Tetragonal HfZrMoNi from first principles

This crystal was modelled from HfZrMoRh (P4mm) by replacing Rh by Ni.

Method
The geometry is from r2SCAN (our DFT code, 500 eV cutoff) under symmetry constraints. Values from the hybrid HSE06 (our DFT code) and PBEsol (our DFT code) follow a separate relaxation.

Computing times, on virtual CPUs of a shared AMD EPYC server
Method | k-points | One run
r2SCAN (our DFT code) | 11×11×6 | 55 s on 1 CPU
PBEsol (our DFT code) | 11×11×6 | 34 s on 1 CPU
SCAN (VASP) | 11×11×6 | not given
MS-B86bl (VASP) | 11×11×6 | not given
HSE06 (our DFT code) | 9×9×5 | 55 s on 4 CPUs
RPA@r2SCAN (VASP) | n/a | not given
One run is the wall time to compute the 4-atom cell from scratch, at fixed geometry with those k-points, plus any analysis of its bands, orbitals and charges, which differs between methods. The RPA's time for a cell covers about twenty starts of its program, on the primitive cell and several k-meshes, which count as one run.

The properties listed below are for a state with no moment on Ni. HSE06 tends to make a metal's bands too wide and its moments too large, so a GGA is often nearer to measurement. The density of states is a broadened average over interpolated bands, and can be 20% or more from the value at the Fermi level itself.

Structure
The crystal is tetragonal (P4mm). Its primitive cell in extended XYZ format, in Å:
4
Lattice="3.2868 0 0 0 3.2868 0 0 0 6.383" pbc="T T T"
Zr 0 0 3.199
Mo 1.643 1.643 1.582
Ni 1.643 1.643 4.808
Hf 0 0 6.366

Properties
Property | Method and value
Formation energy (eV/atom) | r2SCAN gives −0.216, HSE06 gives −0.198, PBEsol gives −0.239
Volume per atom (Å³) | r2SCAN gives 17.24, HSE06 gives 17.29, PBEsol gives 16.80
Bulk modulus (GPa) | PBEsol gives 159
Density of states at E_F (states/eV per atom) | r2SCAN gives 0.84, HSE06 gives 0.63, PBEsol gives 0.87
Shear modulus (GPa) | PBEsol gives 54
Debye temperature from elasticity (K) | PBEsol gives 297

It has no band gap in r2SCAN, and the states at the Fermi level are mainly Mo d, Zr d and Hf d. It has none in HSE06 either.

Stability
At 0 K, r2SCAN finds no imaginary vibration at the zone centre, though the machine-learned potential MACE-MPA-0 finds it unstable, with imaginary vibration in a supercell of 16 atoms (down to 62i cm⁻¹). The RPA's numerical error is about 5 meV per atom in a crystal with a clear gap and 15 in one without, or at times three times that, so it doesn't resolve smaller differences. Its formation energies count from magnetic elements whose own energies can be 0.1 to 0.2 eV per atom off. In RPA@r2SCAN (VASP), at the r2SCAN geometry, this crystal's formation energy from the elements is −0.209 eV/atom.